Relaxed structures: Ta2WCN2

A uniaxial stress strained Ta2WCN2 along [010]. Positive strain is tensile. Indices refer to the conventional cell of the ordered crystal (Amm2). On the hexagonal axes of the simpler crystal in which C and N aren't told apart, [010] is of the type <10-10>. The atoms and the rest of the lattice relaxed, so that the only stress is the imposed one.

Ta2WCN2 (Amm2), relaxed in r2SCAN+rVV10 (VASP):
{"group": "Amm2", "cell": {"a": 2.888, "b": 9.139, "c": 5.165}, "sites": [["C", "2a", 0, 0, 0.6154], ["N", "4d", 0, 0.1928, 0.1901], ["Ta", "4e", 0.5, 0.1652, 0.5001], ["W", "2a", 0, 0, 0.0043]]}

Ta2WCN2 (Amm2), -3% uniaxial strain along [010], relaxed in PBE (VASP):
{"group": "Amm2", "cell": {"a": 2.914, "b": 8.911, "c": 5.254}, "sites": [["C", "2a", 0, 0, 0.3844], ["N", "4d", 0, 0.1932, 0.8076], ["Ta", "4e", 0.5, 0.1666, 0.5007], ["W", "2a", 0, 0, 0.999]]}

Ta2WCN2 (Amm2), -3% uniaxial strain along [010], relaxed in r2SCAN+rVV10 (VASP):
{"group": "Amm2", "cell": {"a": 2.9, "b": 8.865, "c": 5.228}, "sites": [["C", "2a", 0, 0, 0.3844], ["N", "4d", 0, 0.1934, 0.8075], ["Ta", "4e", 0.5, 0.1666, 0.5008], ["W", "2a", 0, 0, 0.999]]}

Ta2WCN2 (Amm2), -1.5% uniaxial strain along [010], relaxed in PBE (VASP):
{"group": "Amm2", "cell": {"a": 2.908, "b": 9.048, "c": 5.222}, "sites": [["C", "2a", 0, 0, 0.6155], ["N", "4d", 0, 0.193, 0.1912], ["Ta", "4e", 0.5, 0.1659, 0.4997], ["W", "2a", 0, 0, 0.0027]]}

Ta2WCN2 (Amm2), -1.5% uniaxial strain along [010], relaxed in r2SCAN+rVV10 (VASP):
{"group": "Amm2", "cell": {"a": 2.894, "b": 9.002, "c": 5.196}, "sites": [["C", "2a", 0, 0, 0.6155], ["N", "4d", 0, 0.1931, 0.1912], ["Ta", "4e", 0.5, 0.1659, 0.4997], ["W", "2a", 0, 0, 0.0027]]}

Ta2WCN2 (Amm2), +1.5% uniaxial strain along [010], relaxed in PBE (VASP):
{"group": "Amm2", "cell": {"a": 2.898, "b": 9.324, "c": 5.156}, "sites": [["C", "2a", 0, 0, 0.615], ["N", "4d", 0, 0.1924, 0.1889], ["Ta", "4e", 0.5, 0.1645, 0.5006], ["W", "2a", 0, 0, 0.0061]]}

Ta2WCN2 (Amm2), +1.5% uniaxial strain along [010], relaxed in r2SCAN+rVV10 (VASP):
{"group": "Amm2", "cell": {"a": 2.883, "b": 9.276, "c": 5.133}, "sites": [["C", "2a", 0, 0, 0.6151], ["N", "4d", 0, 0.1925, 0.189], ["Ta", "4e", 0.5, 0.1646, 0.5005], ["W", "2a", 0, 0, 0.0059]]}

Ta2WCN2 (Amm2), +3% uniaxial strain along [010], relaxed in PBE (VASP):
{"group": "Amm2", "cell": {"a": 2.893, "b": 9.462, "c": 5.123}, "sites": [["C", "2a", 0, 0, 0.6145], ["N", "4d", 0, 0.1921, 0.1879], ["Ta", "4e", 0.5, 0.1638, 0.501], ["W", "2a", 0, 0, 0.0077]]}

Ta2WCN2 (Amm2), +3% uniaxial strain along [010], relaxed in r2SCAN+rVV10 (VASP):
{"group": "Amm2", "cell": {"a": 2.878, "b": 9.413, "c": 5.101}, "sites": [["C", "2a", 0, 0, 0.6147], ["N", "4d", 0, 0.1922, 0.188], ["Ta", "4e", 0.5, 0.1639, 0.5009], ["W", "2a", 0, 0, 0.0075]]}

Ta2WCN2 (Amm2), +3% uniaxial strain along [010], other dimensions held, relaxed in PBE (VASP):
{"group": "Amm2", "cell": {"a": 2.903, "b": 9.462, "c": 5.189}, "sites": [["C", "2a", 0, 0, 0.616], ["N", "4d", 0, 0.1917, 0.1881], ["Ta", "4e", 0.5, 0.1642, 0.5006], ["W", "2a", 0, 0, 0.0065]]}

Ta2WCN2 (Amm2), +3% uniaxial strain along [010], other dimensions held, relaxed in r2SCAN+rVV10 (VASP):
{"group": "Amm2", "cell": {"a": 2.888, "b": 9.413, "c": 5.165}, "sites": [["C", "2a", 0, 0, 0.6161], ["N", "4d", 0, 0.1918, 0.1882], ["Ta", "4e", 0.5, 0.1643, 0.5006], ["W", "2a", 0, 0, 0.0064]]}
